Relaxed structures: Mn6IrPd

A uniaxial stress strained Mn6IrPd along [0001]. Positive strain is tensile. The atoms and the rest of the lattice relaxed, so that the only stress is the imposed one.

Mn6IrPd (P-6m2), -1.6% uniaxial strain along [0001], relaxed in PBE (VASP):
{"group": "P-6m2", "cell": {"a": 5.219, "c": 3.965}, "sites": [["Ir", "1b", 0, 0, 0.5], ["Mn", "3j", 0.3623, 0.1811, 0], ["Mn", "3k", 0.5151, 0.0302, 0.5], ["Pd", "1c", "1/3", "2/3", 0]]}

Mn6IrPd (P-6m2), -0.8% uniaxial strain along [0001], relaxed in PBE (VASP):
{"group": "P-6m2", "cell": {"a": 5.207, "c": 3.997}, "sites": [["Ir", "1b", 0, 0, 0.5], ["Mn", "3j", 0.3619, 0.1809, 0], ["Mn", "3k", 0.5148, 0.0297, 0.5], ["Pd", "1c", "1/3", "2/3", 0]]}

Mn6IrPd (P-6m2), +0.8% uniaxial strain along [0001], relaxed in PBE (VASP):
{"group": "P-6m2", "cell": {"a": 5.185, "c": 4.062}, "sites": [["Ir", "1b", 0, 0, 0.5], ["Mn", "3j", 0.3609, 0.1805, 0], ["Mn", "3k", 0.5143, 0.0287, 0.5], ["Pd", "1c", "1/3", "2/3", 0]]}

Mn6IrPd (P-6m2), +1.6% uniaxial strain along [0001], relaxed in PBE (VASP):
{"group": "P-6m2", "cell": {"a": 5.176, "c": 4.094}, "sites": [["Ir", "1b", 0, 0, 0.5], ["Mn", "3j", 0.3606, 0.1803, 0], ["Mn", "3k", 0.5141, 0.0282, 0.5], ["Pd", "1c", "1/3", "2/3", 0]]}

Mn6IrPd (P-6m2), +1.6% uniaxial strain along [0001], other dimensions held, relaxed in PBE (VASP):
{"group": "P-6m2", "cell": {"a": 5.197, "c": 4.094}, "sites": [["Ir", "1b", 0, 0, 0.5], ["Mn", "3j", 0.3613, 0.1806, 0], ["Mn", "3k", 0.5146, 0.0291, 0.5], ["Pd", "1c", "1/3", "2/3", 0]]}
